Computed properties of Hg2SnPbO6 (R3)

Hg2SnPbO6 was derived from HgGeO3 (R32; itself made from Al2O3 by substitution) by replacing Ge by Pb, then replacing 50% of the Pb by Sn in an ordered pattern.

VASP relaxed the cell in PBE, with PBE PAW potentials (O, Sn_d, Hg, Pb_d), a 520 eV cutoff, Gaussian smearing of 0.1 eV. A copy was also relaxed with the machine-learned potential MACE-MPA-0 and revTPSS (VASP).

Computing times, on virtual CPUs of a shared server
Method | k-points | One run
PBE (VASP) | 7×7×7 | 3.1 min on 1 CPU
revTPSS (VASP) | 7×7×7 | 4 min on 2 CPUs
MACE-MPA-0 | n/a | under 1 s on 1 CPU
One run is the wall time to compute the 10-atom cell from scratch, at fixed geometry with those k-points, plus any analysis of its bands, orbitals and charges, which differs between methods.

The density of states is a broadened average over interpolated bands, and can be 20% or more from the value at the Fermi level itself. The orbitals' densities at the program's own Fermi level add up to more than the PBE density of states. Two such values in three are over 10% too low, and some by half.

The crystal is trigonal, R3 (No. 146, hexagonal axes), with a = 5.839 Å, c = 14.891 Å. Its sites are O 9b (0.2694, 0.2661, 0.0032), 9b (0.0095, 0.3240, 0.1667); Sn 3a (0, 0, 0.1034); Pb 3a (0, 0, 0.8890); Hg 3a (0, 0, 0.6181), 3a (0, 0, 0.3798).

Property | PBE | MACE-MPA-0 | revTPSS
Formation energy (eV/atom) | −0.785 | −0.951 | −0.865
Volume per atom (Å³) | 14.66 | 14.51 | 14.18
Bulk modulus (GPa) | n/a | 115 | n/a
Density of states within 0.4 eV of E_F (states/eV per atom) | 0.10 | n/a | 0.09

It has no band gap in PBE, and the states at the Fermi level are mainly O p.

At 0 K, MACE-MPA-0 finds no imaginary vibration in a supercell of 80 atoms.